Crystal record: Ta2V2Si4AsP3 (I4mm)

Ta2V2Si4AsP3 was modelled from TaVSi2As2 (P4mm) by replacing 75% of the As by P in an ordered pattern.

Structure relaxed by r2SCAN in a DFT program. Relaxed separately: the hybrid HSE06, PBEsol and the machine-learned potential SevenNet-0.

Computing times, on virtual CPUs of a shared Intel Xeon server
Method | k-points | One run
r2SCAN | 7×7×7 | 2.9 min on 1 CPU
PBEsol | 7×7×7 | 2 min on 1 CPU
r2SCAN+SOC | 7×7×7 | 6 min on 2 CPUs
HSE06 | 7×7×7 | 4.4 min on 12 CPUs
SevenNet-0 | n/a | 1.2 s on 1 CPU
PBEsol+DMFT (w2dynamics) | 8×8×8 | not given
One run is the wall time to compute the 12-atom cell from scratch, at fixed geometry with those k-points, plus any analysis of its bands, orbitals and charges, which differs between methods. DMFT's k-points and times are for primitive cells, which can have fewer atoms, and one run covers its bands and all the iterations of its loop.

The formation energy's elemental references include orthorhombic P. HSE06 tends to make a metal's bands too wide and its moments too large, so a GGA is often nearer to measurement. The density of states is a broadened average over interpolated bands, and can be 20% or more from the value at the Fermi level itself.

data_Ta2V2Si4AsP3
_symmetry_space_group_name_H-M 'I4mm'
_symmetry_Int_Tables_number 107
_cell_length_a 4.793
_cell_length_b 4.793
_cell_length_c 15.072
_cell_angle_alpha 90
_cell_angle_beta 90
_cell_angle_gamma 90
loop_
_atom_site_label
_atom_site_fract_x
_atom_site_fract_y
_atom_site_fract_z
Si1 0.2498 0.2498 0.3683
V1 0 0 0.2417
V2 0 0 0.7439
P1 0 0.5 0.182
P2 0 0 0.0729
As1 0 0 0.5756
Ta1 0 0.5 0.004

Property | Method and value
Formation energy (eV/atom) | r2SCAN gives −0.546, HSE06 gives −0.618, PBEsol gives −0.618, SevenNet-0 gives −0.519
Volume per atom (Å³) | r2SCAN gives 14.43, HSE06 gives 14.21, PBEsol gives 14.16, SevenNet-0 gives 14.58
Bulk modulus (GPa) | SevenNet-0 gives 166
Density of states within 0.4 eV of E_F (states/eV per atom) | r2SCAN gives 0.23, HSE06 gives 0.16, PBEsol gives 0.26

It has no band gap in r2SCAN, and the states at the Fermi level are mainly V d and Ta d. It has none in HSE06 either. Dynamical mean-field theory (PBEsol+DMFT in w2dynamics; U = 4.9 eV and J = 0.64 eV on V d; a static U of 2 eV on As p and 2 eV on P p) describes the paramagnet at 600 K. Such results depend on U and J, and some true Mott insulators stay metals. The paramagnet is a Fermi liquid. It has a mass enhancement of 1.1 and no large unscreened d moment.

At 0 K, SevenNet-0 finds no imaginary vibration in a supercell of 48 atoms. Its r2SCAN energy of mixing from TaVSi2As2 and TaVSi2P2 in the P4mm structure is +18 meV/atom.